Relaxed structures: MgZn2Se3

The amount of Cu in MgZn2Se3 was varied, by putting it in place of one Mg atom in cells of 54 and 30 atoms. In each cell the atoms and the lattice relaxed.

MgZn2Se3 (I-4m2), relaxed in r2SCAN+rVV10:
{"group": "I-4m2", "cell": {"a": 4.048, "c": 17.278}, "sites": [["Mg", "2a", 0, 0, 0], ["Se", "2c", 0, 0.5, 0.25], ["Se", "4f", 0, 0.5, 0.5894], ["Zn", "4e", 0, 0, 0.3302]]}

MgZn2Se3 (I-4m2), relaxed in HISS:
{"group": "I-4m2", "cell": {"a": 4.06, "c": 17.339}, "sites": [["Mg", "2a", 0, 0, 0], ["Se", "2c", 0, 0.5, 0.25], ["Se", "4f", 0, 0.5, 0.5892], ["Zn", "4e", 0, 0, 0.3303]]}

Cu substituting for Mg in MgZn2Se3 (I-4m2), 11.1% Cu, spin-polarized, relaxed in r2SCAN:
{"group": "I-4m2", "cell": {"a": 12.139, "c": 17.359}, "sites": [["Cu", "2a", 0, 0, 0], ["Mg", "8g", 0.167, 0.167, 0.5], ["Mg", "8i", 0, 0.3288, 0.0003], ["Se", "2d", 0, 0.5, 0.75], ["Se", "4f", 0, 0.5, 0.088], ["Se", "8h", 0.1666, 0.3334, 0.25], ["Se", "8i", 0, 0.1572, 0.087], ["Se", "8i", 0, 0.1669, 0.7491], ["Se", "8i", 0, 0.167, 0.411], ["Se", "16j", 0.1664, 0.3325, 0.9108], ["Zn", "4e", 0, 0, 0.3308], ["Zn", "8i", 0, 0.334, 0.6691], ["Zn", "8i", 0, 0.334, 0.3306], ["Zn", "16j", 0.1649, 0.1654, 0.1692]]}

Cu substituting for Mg in MgZn2Se3 (I-4m2), 11.1% Cu, spin-polarized, relaxed in PBEsol:
{"group": "I-4m2", "cell": {"a": 12.066, "c": 17.314}, "sites": [["Cu", "2a", 0, 0, 0], ["Mg", "8g", 0.1669, 0.1669, 0.5], ["Mg", "8i", 0, 0.3284, 0.0003], ["Se", "2d", 0, 0.5, 0.75], ["Se", "4f", 0, 0.5, 0.0886], ["Se", "8h", 0.1666, 0.3334, 0.25], ["Se", "8i", 0, 0.1561, 0.0866], ["Se", "8i", 0, 0.1668, 0.7496], ["Se", "8i", 0, 0.167, 0.4101], ["Se", "16j", 0.1665, 0.3325, 0.9099], ["Zn", "4e", 0, 0, 0.3303], ["Zn", "8i", 0, 0.3337, 0.6696], ["Zn", "8i", 0, 0.3342, 0.3303], ["Zn", "16j", 0.1641, 0.1657, 0.1691]]}

Cu substituting for Mg in MgZn2Se3 (I-4m2), 11.1% Cu, spin-polarized, relaxed in r2SCAN+rVV10:
{"group": "I-4m2", "cell": {"a": 12.083, "c": 17.304}, "sites": [["Cu", "2a", 0, 0, 0], ["Mg", "8g", 0.167, 0.167, 0.5], ["Mg", "8i", 0, 0.3285, 0.0004], ["Se", "2d", 0, 0.5, 0.75], ["Se", "4f", 0, 0.5, 0.088], ["Se", "8h", 0.1666, 0.3334, 0.25], ["Se", "8i", 0, 0.1569, 0.0871], ["Se", "8i", 0, 0.167, 0.7491], ["Se", "8i", 0, 0.1671, 0.4109], ["Se", "16j", 0.1664, 0.3324, 0.9107], ["Zn", "4e", 0, 0, 0.3308], ["Zn", "8i", 0, 0.334, 0.6691], ["Zn", "8i", 0, 0.3341, 0.3305], ["Zn", "16j", 0.1649, 0.1654, 0.1694]]}

Cu substituting for Mg in MgZn2Se3 (I-4m2), 20% Cu, spin-polarized, relaxed in r2SCAN:
{"group": "I-4", "cell": {"a": 9.024, "c": 17.323}, "sites": [["Cu", "2a", 0, 0, 0], ["Mg", "8g", 0.1079, 0.3017, 0.5001], ["Se", "2c", 0, 0.5, 0.25], ["Se", "4f", 0, 0.5, 0.5888], ["Se", "8g", 0.0943, 0.8123, 0.0868], ["Se", "8g", 0.0964, 0.7969, 0.4113], ["Se", "8g", 0.1017, 0.7993, 0.7488], ["Zn", "4e", 0, 0, 0.3312], ["Zn", "8g", 0.0979, 0.2972, 0.8313], ["Zn", "8g", 0.0979, 0.2979, 0.1689]]}

Cu substituting for Mg in MgZn2Se3 (I-4m2), 20% Cu, spin-polarized, relaxed in PBEsol:
{"group": "I-4", "cell": {"a": 8.979, "c": 17.228}, "sites": [["Cu", "2a", 0, 0, 0], ["Mg", "8g", 0.1084, 0.3019, 0.5], ["Se", "2c", 0, 0.5, 0.25], ["Se", "4f", 0, 0.5, 0.5896], ["Se", "8g", 0.0936, 0.814, 0.0867], ["Se", "8g", 0.0964, 0.7967, 0.4106], ["Se", "8g", 0.1018, 0.7993, 0.7489], ["Zn", "4e", 0, 0, 0.3308], ["Zn", "8g", 0.0971, 0.2978, 0.1689], ["Zn", "8g", 0.0983, 0.2966, 0.8313]]}

Cu substituting for Mg in MgZn2Se3 (I-4m2), 20% Cu, spin-polarized, relaxed in r2SCAN+rVV10:
{"group": "I-4", "cell": {"a": 8.983, "c": 17.26}, "sites": [["Cu", "2a", 0, 0, 0], ["Mg", "8g", 0.1082, 0.3017, 0.5001], ["Se", "2c", 0, 0.5, 0.25], ["Se", "4f", 0, 0.5, 0.5889], ["Se", "8g", 0.0942, 0.8126, 0.0868], ["Se", "8g", 0.0963, 0.7967, 0.4112], ["Se", "8g", 0.1018, 0.7992, 0.7488], ["Zn", "4e", 0, 0, 0.3311], ["Zn", "8g", 0.0978, 0.2979, 0.1689], ["Zn", "8g", 0.0978, 0.2971, 0.8313]]}
